Relaxed structures: Sn2Ge3Se6

In Sn2Ge3Se6, every Ge atom was replaced by Si or Pb. Each began in the structure of Sn2Ge3Se6, and the atoms and the lattice relaxed within its symmetry.

Sn2Ge3Se6 (C2), relaxed in SCAN+rVV10 (VASP):
{"group": "C2", "cell": {"a": 6.797, "b": 12.031, "c": 6.953, "beta": 109.24}, "sites": [["Ge", "2a", 0, 0.3243, 0], ["Ge", "2a", 0, 0.6767, 0], ["Ge", "2b", 0, 0.8473, 0.5], ["Se", "4c", 0.2403, 0.8304, 0.2414], ["Se", "4c", 0.2469, 0.6683, 0.7564], ["Se", "4c", 0.2493, 0.4943, 0.2526], ["Sn", "2a", 0, 0.0039, 0], ["Sn", "2b", 0, 0.162, 0.5]]}

Sn2Ge3Se6 (C2), relaxed in r2SCAN+SOC (our DFT code):
{"group": "C2", "cell": {"a": 6.917, "b": 12.112, "c": 7.05, "beta": 108.49}, "sites": [["Ge", "2a", 0, 0.3189, 0], ["Ge", "2a", 0, 0.6821, 0], ["Ge", "2b", 0, 0.8521, 0.5], ["Se", "4c", 0.233, 0.8303, 0.2337], ["Se", "4c", 0.2359, 0.9938, 0.7402], ["Se", "4c", 0.2405, 0.1665, 0.2312], ["Sn", "2a", 0, 0.0029, 0], ["Sn", "2b", 0, 0.1628, 0.5]]}

Sn2Ge3Se6 (C2), relaxed in HSE03 (our DFT code):
{"group": "C2", "cell": {"a": 7.066, "b": 11.967, "c": 7.151, "beta": 107.31}, "sites": [["Ge", "2a", 0, 0.3181, 0], ["Ge", "2a", 0, 0.6812, 0], ["Ge", "2b", 0, 0.8507, 0.5], ["Se", "4c", 0.2216, 0.8331, 0.223], ["Se", "4c", 0.2218, 0.9941, 0.7394], ["Se", "4c", 0.2285, 0.165, 0.2177], ["Sn", "2a", 0, 0.0013, 0], ["Sn", "2b", 0, 0.1643, 0.5]]}

Sn2Ge3Se6 (C2), relaxed in WC (SIESTA):
{"group": "C2", "cell": {"a": 6.838, "b": 12.143, "c": 7.009, "beta": 109.19}, "sites": [["Ge", "2a", 0, 0.3243, 0], ["Ge", "2a", 0, 0.6763, 0], ["Ge", "2b", 0, 0.8466, 0.5], ["Se", "4c", 0.2419, 0.8298, 0.2426], ["Se", "4c", 0.2455, 0.6693, 0.7549], ["Se", "4c", 0.2471, 0.4944, 0.2524], ["Sn", "2a", 0, 0.0039, 0], ["Sn", "2b", 0, 0.1619, 0.5]]}

Sn2Si3Se6 (C2), unstable to distortion according to a learned potential, relaxed in PBEsol (our DFT code):
{"group": "C2", "cell": {"a": 6.5, "b": 12.674, "c": 6.617, "beta": 112.26}, "sites": [["Se", "4c", 0.232, 0.471, 0.2563], ["Se", "4c", 0.2352, 0.6875, 0.7537], ["Se", "4c", 0.2467, 0.8264, 0.2431], ["Si", "2a", 0, 0.3268, 0], ["Si", "2a", 0, 0.6933, 0], ["Si", "2b", 0, 0.8441, 0.5], ["Sn", "2a", 0, 0.0092, 0], ["Sn", "2b", 0, 0.1566, 0.5]]}

Sn2Si3Se6 (C2), unstable to distortion according to a learned potential, relaxed in HSE06 (our DFT code):
{"group": "C2", "cell": {"a": 6.536, "b": 13.307, "c": 6.727, "beta": 113.97}, "sites": [["Se", "4c", 0.2295, 0.4605, 0.2484], ["Se", "4c", 0.2466, 0.3222, 0.7649], ["Se", "4c", 0.2484, 0.6893, 0.7651], ["Si", "2a", 0, 0.3231, 0], ["Si", "2a", 0, 0.6967, 0], ["Si", "2b", 0, 0.8492, 0.5], ["Sn", "2a", 0, 0.0183, 0], ["Sn", "2b", 0, 0.1688, 0.5]]}

Sn2Si3Se6 (C2), unstable to distortion according to a learned potential, relaxed in HSE03 (our DFT code):
{"group": "C2", "cell": {"a": 6.545, "b": 13.233, "c": 6.695, "beta": 113.68}, "sites": [["Se", "4c", 0.2328, 0.4617, 0.2517], ["Se", "4c", 0.2456, 0.6896, 0.7622], ["Se", "4c", 0.2495, 0.3235, 0.762], ["Si", "2a", 0, 0.3245, 0], ["Si", "2a", 0, 0.6973, 0], ["Si", "2b", 0, 0.8466, 0.5], ["Sn", "2a", 0, 0.0151, 0], ["Sn", "2b", 0, 0.1668, 0.5]]}

Sn2Si3Se6 (C2), unstable to distortion according to a learned potential, relaxed in WC (SIESTA):
{"group": "C2", "cell": {"a": 6.586, "b": 12.66, "c": 6.765, "beta": 111.45}, "sites": [["Se", "4c", 0.2311, 0.4755, 0.2572], ["Se", "4c", 0.2381, 0.6856, 0.7561], ["Se", "4c", 0.2458, 0.8251, 0.2403], ["Si", "2a", 0, 0.3269, 0], ["Si", "2a", 0, 0.6888, 0], ["Si", "2b", 0, 0.8469, 0.5], ["Sn", "2a", 0, 0.0091, 0], ["Sn", "2b", 0, 0.1558, 0.5]]}

Sn2Pb3Se6 (C2), relaxed in PBEsol (our DFT code):
{"group": "C2", "cell": {"a": 7.512, "b": 12.253, "c": 7.251, "beta": 109.17}, "sites": [["Pb", "2a", 0, 0.3306, 0], ["Pb", "2a", 0, 0.67, 0], ["Pb", "2b", 0, 0.8268, 0.5], ["Se", "4c", 0.2094, 0.0042, 0.752], ["Se", "4c", 0.2282, 0.1547, 0.2384], ["Se", "4c", 0.2372, 0.8453, 0.2396], ["Sn", "2a", 0, 0.9966, 0], ["Sn", "2b", 0, 0.1677, 0.5]]}

Sn2Pb3Se6 (C2), relaxed in SCAN+rVV10 (VASP):
{"group": "C2", "cell": {"a": 7.578, "b": 12.372, "c": 7.285, "beta": 109.0}, "sites": [["Pb", "2a", 0, 0.3278, 0], ["Pb", "2a", 0, 0.6726, 0], ["Pb", "2b", 0, 0.8291, 0.5], ["Se", "4c", 0.2075, 0.0035, 0.7514], ["Se", "4c", 0.2261, 0.1537, 0.2342], ["Se", "4c", 0.2313, 0.8479, 0.2332], ["Sn", "2a", 0, 0.998, 0], ["Sn", "2b", 0, 0.1625, 0.5]]}

Sn2Pb3Se6 (C2), relaxed in r2SCAN+SOC (our DFT code):
{"group": "C2", "cell": {"a": 7.744, "b": 12.323, "c": 7.348, "beta": 107.69}, "sites": [["Pb", "2a", 0, 0.3288, 0], ["Pb", "2a", 0, 0.6709, 0], ["Pb", "2b", 0, 0.8307, 0.5], ["Se", "4c", 0.2004, 0.0035, 0.7464], ["Se", "4c", 0.2169, 0.1551, 0.2256], ["Se", "4c", 0.2212, 0.8462, 0.2231], ["Sn", "2a", 0, 0.9983, 0], ["Sn", "2b", 0, 0.1617, 0.5]]}

Sn2Pb3Se6 (C2), relaxed in HSE06 (our DFT code):
{"group": "C2", "cell": {"a": 7.766, "b": 12.311, "c": 7.358, "beta": 107.5}, "sites": [["Pb", "2a", 0, 0.3293, 0], ["Pb", "2a", 0, 0.6707, 0], ["Pb", "2b", 0, 0.8304, 0.5], ["Se", "4c", 0.1976, 0.0032, 0.7485], ["Se", "4c", 0.2149, 0.1551, 0.2228], ["Se", "4c", 0.2181, 0.8467, 0.2202], ["Sn", "2a", 0, 0.9983, 0], ["Sn", "2b", 0, 0.1613, 0.5]]}

Sn2Pb3Se6 (C2), relaxed in HSE03 (our DFT code):
{"group": "C2", "cell": {"a": 7.752, "b": 12.332, "c": 7.361, "beta": 107.7}, "sites": [["Pb", "2a", 0, 0.3294, 0], ["Pb", "2a", 0, 0.6707, 0], ["Pb", "2b", 0, 0.83, 0.5], ["Se", "4c", 0.1985, 0.0033, 0.7493], ["Se", "4c", 0.2161, 0.1552, 0.2243], ["Se", "4c", 0.2196, 0.8465, 0.2218], ["Sn", "2a", 0, 0.9981, 0], ["Sn", "2b", 0, 0.1617, 0.5]]}

Sn2Pb3Se6 (C2), relaxed in WC (SIESTA):
{"group": "C2", "cell": {"a": 7.548, "b": 12.413, "c": 7.309, "beta": 109.43}, "sites": [["Pb", "2a", 0, 0.3296, 0], ["Pb", "2a", 0, 0.671, 0], ["Pb", "2b", 0, 0.8266, 0.5], ["Se", "4c", 0.2122, 0.0039, 0.7543], ["Se", "4c", 0.2314, 0.1547, 0.2411], ["Se", "4c", 0.2403, 0.8451, 0.2428], ["Sn", "2a", 0, 0.9966, 0], ["Sn", "2b", 0, 0.1689, 0.5]]}

Sn2Pb3Se6 (C2), held on the lattice of Sn2Ge3Se6, relaxed in r2SCAN (our DFT code):
{"group": "C2", "cell": {"a": 6.919, "b": 12.106, "c": 7.054, "beta": 108.48}, "sites": [["Pb", "2a", 0, 0.3278, 0], ["Pb", "2a", 0, 0.6742, 0], ["Pb", "2b", 0, 0.8292, 0.5], ["Se", "4c", 0.2371, 0.0053, 0.7449], ["Se", "4c", 0.2394, 0.348, 0.7394], ["Se", "4c", 0.2444, 0.1495, 0.2537], ["Sn", "2a", 0, 0.9957, 0], ["Sn", "2b", 0, 0.1673, 0.5]]}

Sn2Pb3Se6 (C2), held on the lattice of Sn2Ge3Se6, relaxed in PBEsol (our DFT code):
{"group": "C2", "cell": {"a": 6.747, "b": 11.97, "c": 6.914, "beta": 109.07}, "sites": [["Pb", "2a", 0, 0.3185, 0], ["Pb", "2a", 0, 0.683, 0], ["Pb", "2b", 0, 0.8334, 0.5], ["Se", "4c", 0.2226, 0.353, 0.7248], ["Se", "4c", 0.2388, 0.6441, 0.7314], ["Se", "4c", 0.2469, 0.5052, 0.2479], ["Sn", "2a", 0, 0.9958, 0], ["Sn", "2b", 0, 0.1647, 0.5]]}

Sn2Pb3Se6 (C2), held on the lattice of Sn2Ge3Se6, relaxed in HSE06 (our DFT code):
{"group": "C2", "cell": {"a": 7.112, "b": 11.924, "c": 7.163, "beta": 106.82}, "sites": [["Pb", "2a", 0, 0.332, 0], ["Pb", "2a", 0, 0.6691, 0], ["Pb", "2b", 0, 0.8245, 0.5], ["Se", "4c", 0.2205, 0.004, 0.7436], ["Se", "4c", 0.2304, 0.1514, 0.2382], ["Se", "4c", 0.2401, 0.8494, 0.2413], ["Sn", "2a", 0, 0.9963, 0], ["Sn", "2b", 0, 0.1685, 0.5]]}

Sn2Pb3Se6 (C2), held on the lattice of Sn2Ge3Se6, relaxed in HSE03 (our DFT code):
{"group": "C2", "cell": {"a": 7.069, "b": 11.962, "c": 7.149, "beta": 107.28}, "sites": [["Pb", "2a", 0, 0.3308, 0], ["Pb", "2a", 0, 0.6705, 0], ["Pb", "2b", 0, 0.8259, 0.5], ["Se", "4c", 0.2251, 0.0043, 0.7442], ["Se", "4c", 0.2343, 0.1508, 0.2425], ["Se", "4c", 0.2458, 0.8491, 0.2468], ["Sn", "2a", 0, 0.9961, 0], ["Sn", "2b", 0, 0.1682, 0.5]]}

Sn2Pb3Se6 (C2), held on the lattice of Sn2Ge3Se6, relaxed in WC (SIESTA):
{"group": "C2", "cell": {"a": 6.838, "b": 12.144, "c": 7.008, "beta": 109.19}, "sites": [["Pb", "2a", 0, 0.318, 0], ["Pb", "2a", 0, 0.6833, 0], ["Pb", "2b", 0, 0.8335, 0.5], ["Se", "4c", 0.2241, 0.3526, 0.7265], ["Se", "4c", 0.2382, 0.6448, 0.7318], ["Se", "4c", 0.2476, 0.5048, 0.2465], ["Sn", "2a", 0, 0.9961, 0], ["Sn", "2b", 0, 0.1647, 0.5]]}
